Relaxed structures: GaAs

Films of GaAs with (11-20) faces were cut to different thicknesses. Each has the bulk's composition, and bare surfaces. The in-plane lattice was held at the bulk's, and all atoms relaxed.

The (11-20) surface of GaAs (P63mc), 4.0 Å film, relaxed in PBEsol (GPAW):
8
Lattice="6.6073 0 0 0 6.9468 0 0 0 14.9949" pbc="T T F"
As 4.258 1.07 6.258
As 0.955 5.877 6.258
Ga 6.485 0.891 7.203
Ga 3.182 6.055 7.203
Ga 3.182 2.582 7.792
Ga 6.485 4.365 7.792
As 0.955 2.403 8.737
As 4.258 4.544 8.737

The (11-20) surface of GaAs (P63mc), 6.0 Å film, relaxed in PBEsol (GPAW):
12
Lattice="6.6073 0 0 0 6.9468 0 0 0 16.9899" pbc="T T F"
As 4.16 1.311 6.267
As 0.857 5.635 6.267
Ga 6.452 0.804 6.886
Ga 3.148 6.142 6.886
Ga 3.459 2.195 8.495
As 0.939 2.342 8.495
As 4.243 4.605 8.495
Ga 0.155 4.752 8.495
Ga 6.452 0.804 10.104
Ga 3.148 6.142 10.104
As 4.16 1.311 10.723
As 0.857 5.635 10.723

The (11-20) surface of GaAs (P63mc), 8.0 Å film, relaxed in PBEsol (GPAW):
16
Lattice="6.6073 0 0 0 6.9468 0 0 0 18.9848" pbc="T T F"
As 4.151 1.266 6.261
As 0.848 5.68 6.261
Ga 6.413 0.793 6.984
Ga 3.109 6.154 6.984
Ga 3.404 2.254 8.395
Ga 0.1 4.692 8.395
As 0.912 2.341 8.513
As 4.215 4.606 8.513
As 4.215 1.132 10.472
As 0.912 5.815 10.472
Ga 0.1 1.219 10.59
Ga 3.404 5.728 10.59
Ga 3.109 2.681 12
Ga 6.413 4.266 12
As 0.848 2.207 12.724
As 4.151 4.74 12.724
